Relaxed structures: Bi4Te3

Films of Bi4Te3 with (11-20) faces were cut to different thicknesses. Each has the bulk's composition, and bare surfaces. The in-plane lattice was held at the bulk's, and all atoms relaxed.

The (11-20) surface of Bi4Te3 (R-3m), 4.4 Å film, relaxed in PBE (VASP):
14
Lattice="14.5435 0.049 0 -1.4239 7.6792 0 0 0 15.2229" pbc="T T F"
Te -0.712 3.84 6.294
Bi 7.557 2.657 6.456
Bi 5.562 5.071 6.456
Te 10.318 0.24 7.046
Bi 1.703 1.521 7.015
Bi 11.416 6.208 7.015
Te 2.802 7.488 7.046
Bi 12.128 2.368 8.208
Te 3.514 3.648 8.176
Te 9.606 4.08 8.176
Bi 0.991 5.36 8.208
Bi 6.274 1.231 8.767
Bi 6.845 6.497 8.767
Te 0 0 8.929

The (11-20) surface of Bi4Te3 (R-3m), 6.7 Å film, relaxed in PBE (VASP):
21
Lattice="14.5435 0.049 0 -1.4239 7.6792 0 0 0 17.4459" pbc="T T F"
Te 10.766 0.714 6.458
Bi 1.657 1.478 6.493
Te -0.712 3.84 6.5
Bi 11.462 6.25 6.493
Te 2.354 7.014 6.458
Bi 7.5 2.664 7.217
Bi 5.62 5.064 7.217
Te 0 0 8.723
Bi 5.667 0.451 8.723
Bi 12.219 2.442 8.723
Te 3.037 2.943 8.723
Te 10.082 4.785 8.723
Bi 0.901 5.286 8.723
Bi 7.452 7.278 8.723
Bi 7.5 2.664 10.229
Bi 5.62 5.064 10.229
Te -0.712 3.84 10.945
Te 10.766 0.714 10.988
Bi 1.657 1.478 10.953
Bi 11.462 6.25 10.953
Te 2.354 7.014 10.988

The (11-20) surface of Bi4Te3 (R-3m), 8.9 Å film, relaxed in PBE (VASP):
28
Lattice="14.5435 0.049 0 -1.4239 7.6792 0 0 0 19.6688" pbc="T T F"
Te 10.707 0.604 6.502
Te 2.413 7.125 6.502
Te -0.712 3.84 6.642
Bi 1.976 1.64 6.669
Bi 7.78 2.924 6.729
Bi 5.34 4.804 6.729
Bi 11.143 6.088 6.669
Te 0 0 8.636
Bi 12.18 2.305 8.554
Te 3.391 3.407 8.607
Te 9.729 4.322 8.607
Bi 0.939 5.423 8.554
Bi 6.228 1.15 8.665
Bi 6.892 6.578 8.665
Bi 7.604 2.739 11.003
Te -0.712 3.84 11.033
Bi 5.516 4.99 11.003
Te 10.441 0.482 11.062
Bi 1.651 1.583 11.115
Bi 11.468 6.145 11.115
Te 2.679 7.246 11.062
Bi 6.052 0.965 12.939
Bi 7.068 6.764 12.939
Te 0 0 13.026
Bi 11.855 2.248 13
Bi 1.264 5.48 13
Te 3.124 3.285 13.167
Te 9.995 4.443 13.167

The (11-20) surface of Bi4Te3 (R-3m), 11.1 Å film, relaxed in PBE (VASP):
35
Lattice="14.5435 0.049 0 -1.4239 7.6792 0 0 0 21.8918" pbc="T T F"
Te 10.739 0.618 6.46
Te -0.712 3.84 6.522
Te 2.38 7.11 6.46
Bi 1.902 1.659 6.631
Bi 11.217 6.069 6.631
Bi 7.721 2.915 6.819
Bi 5.399 4.813 6.819
Bi 12.146 2.296 8.535
Bi 0.974 5.433 8.535
Te 0 0 8.635
Bi 6.122 1.055 8.712
Te 3.324 3.335 8.657
Te 9.796 4.393 8.657
Bi 6.997 6.674 8.712
Te 10.639 0.581 10.946
Bi 1.709 1.533 10.946
Bi 7.537 2.679 10.946
Te -0.712 3.84 10.946
Bi 5.583 5.049 10.946
Bi 11.411 6.195 10.946
Te 2.48 7.147 10.946
Bi 6.122 1.055 13.179
Te 3.324 3.335 13.234
Te 9.796 4.393 13.234
Bi 6.997 6.674 13.179
Te 0 0 13.257
Bi 12.146 2.296 13.356
Bi 0.974 5.433 13.356
Bi 7.721 2.915 15.073
Bi 5.399 4.813 15.073
Bi 1.902 1.659 15.26
Bi 11.217 6.069 15.26
Te 10.739 0.618 15.431
Te -0.712 3.84 15.37
Te 2.38 7.11 15.431
